Relaxed structures: TaVMoC2

A uniaxial stress strained TaVMoC2 along [1-100]. Positive strain is tensile. The atoms and the rest of the lattice relaxed, so that the only stress is the imposed one.

TaVMoC2 (R3m), +1.5% uniaxial strain along [1-100], relaxed in r2SCAN (VASP):
{"group": "Cm", "cell": {"a": 5.355, "b": 3.042, "c": 7.323, "beta": 104.25}, "sites": [["C", "2a", 0.1105, 0.5, 0.8338], ["C", "2a", 0.3914, 0, 0.172], ["Mo", "2a", 0.2769, 0.5, 0.3292], ["Ta", "2a", 0.2206, 0, 0.6632], ["V", "2a", 0.0005, 0, 0.0018]]}

TaVMoC2 (R3m), +1.5% uniaxial strain along [1-100], relaxed in PBE (VASP):
{"group": "Cm", "cell": {"a": 5.371, "b": 3.051, "c": 7.339, "beta": 104.28}, "sites": [["C", "2a", 0.1108, 0.5, 0.8344], ["C", "2a", 0.3914, 0, 0.1723], ["Mo", "2a", 0.2765, 0.5, 0.3281], ["Ta", "2a", 0.2209, 0, 0.6635], ["V", "2a", 0.0004, 0, 0.0017]]}

TaVMoC2 (R3m), +3% uniaxial strain along [1-100], relaxed in r2SCAN (VASP):
{"group": "Cm", "cell": {"a": 5.434, "b": 3.038, "c": 7.292, "beta": 104.62}, "sites": [["C", "2a", 0.1093, 0.5, 0.833], ["C", "2a", 0.3924, 0, 0.1726], ["Mo", "2a", 0.2774, 0.5, 0.3283], ["Ta", "2a", 0.2202, 0, 0.6637], ["V", "2a", 0.0007, 0, 0.0023]]}

TaVMoC2 (R3m), +3% uniaxial strain along [1-100], relaxed in PBE (VASP):
{"group": "Cm", "cell": {"a": 5.45, "b": 3.047, "c": 7.308, "beta": 104.66}, "sites": [["C", "2a", 0.1098, 0.5, 0.8337], ["C", "2a", 0.3924, 0, 0.1729], ["Mo", "2a", 0.2768, 0.5, 0.3274], ["Ta", "2a", 0.2206, 0, 0.664], ["V", "2a", 0.0004, 0, 0.002]]}

TaVMoC2 (R3m), +4.5% uniaxial strain along [1-100], relaxed in r2SCAN (VASP):
{"group": "Cm", "cell": {"a": 5.513, "b": 3.034, "c": 7.263, "beta": 104.93}, "sites": [["C", "2a", 0.1081, 0.5, 0.8323], ["C", "2a", 0.3935, 0, 0.1731], ["Mo", "2a", 0.2778, 0.5, 0.3275], ["Ta", "2a", 0.2199, 0, 0.6642], ["V", "2a", 0.0007, 0, 0.0028]]}

TaVMoC2 (R3m), +4.5% uniaxial strain along [1-100], relaxed in PBE (VASP):
{"group": "Cm", "cell": {"a": 5.53, "b": 3.042, "c": 7.279, "beta": 104.99}, "sites": [["C", "2a", 0.1087, 0.5, 0.8331], ["C", "2a", 0.3934, 0, 0.1735], ["Mo", "2a", 0.2771, 0.5, 0.3265], ["Ta", "2a", 0.2204, 0, 0.6645], ["V", "2a", 0.0004, 0, 0.0024]]}

TaVMoC2 (R3m), +4.5% uniaxial strain along [1-100], other dimensions held, relaxed in r2SCAN (VASP):
{"group": "Cm", "cell": {"a": 5.513, "b": 3.046, "c": 7.376, "beta": 104.43}, "sites": [["C", "2a", 0.1083, 0.5, 0.8323], ["C", "2a", 0.3933, 0, 0.1731], ["Mo", "2a", 0.2771, 0.5, 0.3268], ["Ta", "2a", 0.2208, 0, 0.6652], ["V", "2a", 0.0006, 0, 0.0026]]}

TaVMoC2 (R3m), +4.5% uniaxial strain along [1-100], other dimensions held, relaxed in PBE (VASP):
{"group": "Cm", "cell": {"a": 5.53, "b": 3.055, "c": 7.391, "beta": 104.44}, "sites": [["C", "2a", 0.109, 0.5, 0.833], ["C", "2a", 0.393, 0, 0.1735], ["Mo", "2a", 0.276, 0.5, 0.3257], ["Ta", "2a", 0.2216, 0, 0.6655], ["V", "2a", 0.0003, 0, 0.0022]]}
